Trigonal Eu2TeSe from first principles

Eu2TeSe was modelled from Eu2SSe (R-3m) by replacing S by Te.

Method
VASP relaxed the cell in PBE, with PBE PAW potentials (Se, Te, Eu), a 520 eV cutoff, Gaussian smearing of 0.1 eV. That geometry also served for r2SCAN+rVV10 (VASP) and all-electron PBEsol (Elk). A copy was also relaxed with the machine-learned potential SevenNet-0.

Computing times, on virtual CPUs of a shared server
Method | k-points | One run
PBE (VASP) | 9×9×9 | 2.2 min on 12 CPUs
r2SCAN+rVV10 (VASP) | 9×9×9 | 17 min on 8 CPUs
SevenNet-0 | n/a | under 1 s on 1 CPU
One run is the wall time to compute the 4-atom cell from scratch, at fixed geometry with those k-points, plus any analysis of its bands, orbitals and charges, which differs between methods.

The density of states is a broadened average over interpolated bands, and can be 20% or more from the value at the Fermi level itself. The orbitals' densities at the program's own Fermi level add up to more than the PBE density of states. Two such values in three are over 10% too low, and some by half. PBE: Without U the 4f levels lie too near the Fermi level. r2SCAN+rVV10: Without U the 4f levels lie too near the Fermi level. PBEsol: The open 4f shell is treated as ordinary bands, which puts it at or too near the Fermi level, so gaps aren't realistic. The Fermi velocity is from interpolated bands, which at times puts it 10 to 20% too low. Bulk Eu2TeSe was computed with parallel spins. At its relaxed geometry under PBE, one antiparallel start ends about 25 meV per magnetic atom higher, and no other order was tried.

Structure
The crystal is trigonal, R-3m (No. 166, hexagonal axes), with a = 4.453 Å, c = 21.924 Å. Its sites are Te 3b (0, 0, 1/2); Se 3a (0, 0, 0); Eu 6c (0, 0, 0.2557).

Stability
At 0 K, SevenNet-0 finds no imaginary vibration in a supercell of 16 atoms.

Properties
Property | PBE | SevenNet-0 | r2SCAN+rVV10 | PBEsol
Formation energy (eV/atom) | −1.857 | −1.869 | n/a | n/a
Spin moment per atom (μB) | 3.49 | n/a | 3.50 | 3.49
Volume per atom (Å³) | 31.37 | 32.33 | n/a | n/a
Bulk modulus (GPa) | n/a | 35 | n/a | n/a
Density of states at E_F (states/eV per atom) | 0.63 | n/a | 0.49 | 0.45
Mean Fermi velocity (10⁵ m/s) | 1.4 | n/a | 1.5 | 1.6

It has no band gap in PBE, and the states at the Fermi level are mainly Eu f.